Relaxed structures: Ti2CuAl

One point defect at a time was put into Ti2CuAl: Ti-on-Al antisite; Cu vacancy. The perfect cell has 32 atoms. Its lattice was held, and the atoms relaxed.

A neutral Ti-on-Al antisite in Ti2CuAl (Cmmm), 32-atom cell, relaxed in PBEsol (VASP):
{"group": "Fmmm", "cell": {"a": 10.649, "b": 11.468, "c": 15.47}, "sites": [["Al", "4b", 0, 0, 0.5], ["Al", "8d", 0.25, 0, 0.25], ["Al", "8f", 0.25, 0.25, 0.25], ["Al", "8h", 0, 0.2499, 0], ["Cu", "8c", 0, 0.25, 0.25], ["Cu", "8e", 0.25, 0.25, 0], ["Cu", "8g", 0.2467, 0, 0.5], ["Cu", "8i", 0, 0, 0.2487], ["Ti", "4a", 0, 0, 0], ["Ti", "32p", 0.1244, 0.1254, 0.1251], ["Ti", "32p", 0.1248, 0.1239, 0.3747]]}

A neutral Cu vacancy in Ti2CuAl (Cmmm), 32-atom cell, relaxed in PBEsol (VASP):
{"group": "Fmmm", "cell": {"a": 10.649, "b": 11.468, "c": 15.47}, "sites": [["Al", "8c", 0, 0.25, 0.25], ["Al", "8e", 0.25, 0.25, 0], ["Al", "8g", 0.2423, 0, 0], ["Al", "8i", 0, 0, 0.2514], ["Cu", "4a", 0, 0, 0], ["Cu", "8d", 0.25, 0, 0.25], ["Cu", "8f", 0.25, 0.25, 0.25], ["Cu", "8h", 0, 0.2372, 0], ["Ti", "32p", 0.1228, 0.125, 0.3772], ["Ti", "32p", 0.1274, 0.1261, 0.1277]]}
